Relaxed structures: V3Sb2

Biaxial strain was applied to V3Sb2 in the (0001) plane. Positive strain is tensile. The atoms and the rest of the lattice relaxed, so that the only stress is the imposed one.

V3Sb2 (R-3m), relaxed in PBE (VASP):
{"group": "R-3m", "cell": {"a": 5.518, "c": 20.51}, "sites": [["Sb", "6c", 0, 0, 0.1111], ["Sb", "6c", 0, 0, 0.3309], ["V", "18h", 0.0191, 0.5095, 0.1103]]}

V3Sb2 (R-3m), -2% biaxial strain in the (0001) plane, relaxed in r2SCAN (VASP):
{"group": "R-3m", "cell": {"a": 5.381, "c": 20.669}, "sites": [["Sb", "6c", 0, 0, 0.1111], ["Sb", "6c", 0, 0, 0.3316], ["V", "18h", 0.0147, 0.5074, 0.1102]]}

V3Sb2 (R-3m), -2% biaxial strain in the (0001) plane, relaxed in PBE (VASP):
{"group": "R-3m", "cell": {"a": 5.408, "c": 20.736}, "sites": [["Sb", "6c", 0, 0, 0.111], ["Sb", "6c", 0, 0, 0.3315], ["V", "18h", 0.0151, 0.5076, 0.1102]]}

V3Sb2 (R-3m), -1% biaxial strain in the (0001) plane, relaxed in r2SCAN (VASP):
{"group": "R-3m", "cell": {"a": 5.436, "c": 20.561}, "sites": [["Sb", "6c", 0, 0, 0.1112], ["Sb", "6c", 0, 0, 0.3313], ["V", "18h", 0.0166, 0.5083, 0.1103]]}

V3Sb2 (R-3m), -1% biaxial strain in the (0001) plane, relaxed in PBE (VASP):
{"group": "R-3m", "cell": {"a": 5.463, "c": 20.625}, "sites": [["Sb", "6c", 0, 0, 0.1111], ["Sb", "6c", 0, 0, 0.3312], ["V", "18h", 0.0171, 0.5085, 0.1102]]}

V3Sb2 (R-3m), +1% biaxial strain in the (0001) plane, relaxed in r2SCAN (VASP):
{"group": "R-3m", "cell": {"a": 5.546, "c": 20.348}, "sites": [["Sb", "6c", 0, 0, 0.1114], ["Sb", "6c", 0, 0, 0.3306], ["V", "18h", 0.0211, 0.5105, 0.1103]]}

V3Sb2 (R-3m), +1% biaxial strain in the (0001) plane, relaxed in PBE (VASP):
{"group": "R-3m", "cell": {"a": 5.573, "c": 20.397}, "sites": [["Sb", "6c", 0, 0, 0.1112], ["Sb", "6c", 0, 0, 0.3305], ["V", "18h", 0.0215, 0.5107, 0.1103]]}

V3Sb2 (R-3m), +2% biaxial strain in the (0001) plane, relaxed in r2SCAN (VASP):
{"group": "R-3m", "cell": {"a": 5.601, "c": 20.243}, "sites": [["Sb", "6c", 0, 0, 0.1116], ["Sb", "6c", 0, 0, 0.3302], ["V", "18h", 0.0238, 0.5119, 0.1103]]}

V3Sb2 (R-3m), +2% biaxial strain in the (0001) plane, relaxed in PBE (VASP):
{"group": "R-3m", "cell": {"a": 5.629, "c": 20.285}, "sites": [["Sb", "6c", 0, 0, 0.1114], ["Sb", "6c", 0, 0, 0.33], ["V", "18h", 0.024, 0.512, 0.1103]]}

V3Sb2 (R-3m), +2% biaxial strain in the (0001) plane, other dimensions held, relaxed in r2SCAN (VASP):
{"group": "R-3m", "cell": {"a": 5.601, "c": 20.453}, "sites": [["Sb", "6c", 0, 0, 0.1131], ["Sb", "6c", 0, 0, 0.3301], ["V", "18h", 0.0256, 0.5128, 0.11]]}

V3Sb2 (R-3m), +2% biaxial strain in the (0001) plane, other dimensions held, relaxed in PBE (VASP):
{"group": "R-3m", "cell": {"a": 5.629, "c": 20.511}, "sites": [["Sb", "6c", 0, 0, 0.1131], ["Sb", "6c", 0, 0, 0.3298], ["V", "18h", 0.026, 0.513, 0.11]]}
